Computed properties of Sn3Ge3Si2 (R3m)

The starting structure is that of Ge (Fd-3m), with 3/8 of the Ge replaced by Sn and 1/4 of the Ge replaced by Si in one ordered arrangement.

Method
We optimised the atoms and lattice with plane-wave r2SCAN in VASP, keeping the symmetry. For comparison we relaxed it with the machine-learned potential PET-OMat-S.

Computing times, on virtual CPUs of a shared Intel Xeon server
Method | k-points | One run
r2SCAN (VASP) | 11×11×11 | 2.7 min on 16 CPUs
revTPSS (VASP) | 11×11×11 | 5.1 min on 2 CPUs
HSE06 (VASP) | 10×10×10 | 10 h on 16 CPUs
PET-OMat-S | n/a | under 1 s on 1 CPU
One run is the wall time to compute the 8-atom cell from scratch, at fixed geometry with those k-points, plus any analysis of its bands, orbitals and charges, which differs between methods. HSE06 (VASP) takes its exact exchange from every second k-point along each axis.

The density of states is a broadened average over interpolated bands, and can be 20% or more from the value at the Fermi level itself.

Properties
Formation energy (eV/atom): r2SCAN gives 0.156, PET-OMat-S gives 0.145
Volume per atom (Å³): r2SCAN gives 26.50, PET-OMat-S gives 27.34
Bulk modulus (GPa): PET-OMat-S gives 50
Density of states at E_F (states/eV per atom): r2SCAN gives 0.12

It has no band gap in r2SCAN. It has none in HSE06 either.

Stability
At 0 K, PET-OMat-S finds no imaginary vibration in a supercell of 32 atoms. In r2SCAN it is unstable against its elements.

Structure
data_Sn3Ge3Si2
_symmetry_space_group_name_H-M 'R3m'
_symmetry_Int_Tables_number 160
_cell_length_a 4.197
_cell_length_b 4.197
_cell_length_c 41.695
_cell_angle_alpha 90
_cell_angle_beta 90
_cell_angle_gamma 120
loop_
_atom_site_label
_atom_site_fract_x
_atom_site_fract_y
_atom_site_fract_z
Si1 0 0 0.0063
Si2 0 0 0.4327
Ge1 0 0 0.6897
Ge2 0 0 0.7492
Ge3 0 0 0.1848
Sn1 0 0 0.4953
Sn2 0 0 0.2477
Sn3 0 0 0.9442